CdFeF4 (I4/mcm)

The starting structure is that of PbPdF4 (I4/mcm), with Pd replaced by Fe, and Pb replaced by Cd.

Method
VASP relaxed the atoms and the lattice in PBE+U, with PBE PAW potentials (F, Fe_pv, Cd), a 520 eV cutoff, Gaussian smearing of 0.05 eV, U = 5.3 eV on Fe d and 6×6×6 k-points along the computed cell's own vectors. r2SCAN was run once at that geometry, with no U, from the same starting spins. The spins are collinear and spin–orbit coupling is left out, so no moment has an orbital part. An atom's moment is the part within a sphere round it, so the atoms' moments needn't add up to the cell's. In a test, such moments on V to Ni lay typically 0.2 to 0.4 μB from measured ordered moments. In a test, a search of spin orders like the one below ended with antiparallel spins for three in four known antiferromagnets, and with parallel ones for seven in eight ferromagnets.

Computing times, on virtual CPUs of a shared server
Method | k-points | Work | Runs | Total CPU time
PBE+U (VASP) | 6×6×6 | 1 cell of 12 atoms, relaxed | 8 | 2.2 h
r2SCAN (VASP) | 6×6×6 | 1 cell of 12 atoms, fixed geometry | 1 | 42 min
A total includes any relaxation, mostly from another method's geometry, and further runs for band edges, spin states, other properties or references, whose cells and meshes can differ.

A machine-learned potential finds that the relaxed structure, once disturbed, distorts and gains about 6 meV per atom or more. The PBE+U formation energy is against the pure elements, each relaxed by the same method but with no U on Fe. It includes the fitted corrections of Wang et al. (2021) that the Materials Project uses: −0.462 eV for each F and −2.256 eV for each Fe. In a test on known compounds, such values lay typically 0.05 eV per atom from measured enthalpies, and over 0.18 in one case of ten. It doesn't show whether the crystal is stable against other compounds.

Structure
The crystal is tetragonal (I4/mcm). Its 12-atom cell in JSON:
{"lattice_angstrom": [[-2.6921, 2.6921, 5.4028], [2.6921, -2.6921, 5.4028], [2.6921, 2.6921, -5.4028]], "species": ["F", "F", "F", "F", "F", "F", "F", "F", "Fe", "Fe", "Cd", "Cd"], "fractional": [[0.9198, 0.4198, 0.0905], [0.6706, 0.1706, 0.0905], [0.0802, 0.5802, 0.9095], [0.5802, 0.6706, 0.5], [0.3294, 0.8294, 0.9095], [0.8294, 0.9198, 0.5], [0.4198, 0.3294, 0.5], [0.1706, 0.0802, 0.5], [0.5, 0.0, 0.5], [0.0, 0.5, 0.5], [0.25, 0.25, 0.0], [0.75, 0.75, 0.0]]}

Spin moments in μB, in the same order of atoms:
PBE+U: −0.01 −0.01 −0.01 0.01 −0.01 0.01 0.01 0.01 3.79 −3.79 0.00 0.00
r2SCAN: −0.02 −0.02 −0.02 0.02 −0.02 0.02 0.02 0.02 3.71 −3.71 0.00 0.00

Results
Net spin moment of the 12-atom cell: PBE+U gives 0.00 μB, r2SCAN gives 0.00 μB
Formation energy: PBE+U gives −2.495 eV/atom
Volume: PBE+U gives 13.05 Å³ per atom

In PBE+U the state given has antiparallel spins that cancel, and a gap at the computed k-points. Its spins started with sizes of 5 μB on Fe. The crystal was first relaxed from a start with parallel spins, and two other patterns of signs were then tried at that geometry. The lower lay 2 meV per atom of Fe below the first state, so it was relaxed in its turn and is the one given. The first had parallel spins, with a net moment of 8.00 μB for this cell. So small a difference leaves the true order open. The relaxation kept the symmetry of the atoms and their starting spins. Any distortions of under 0.02 Å were then averaged out.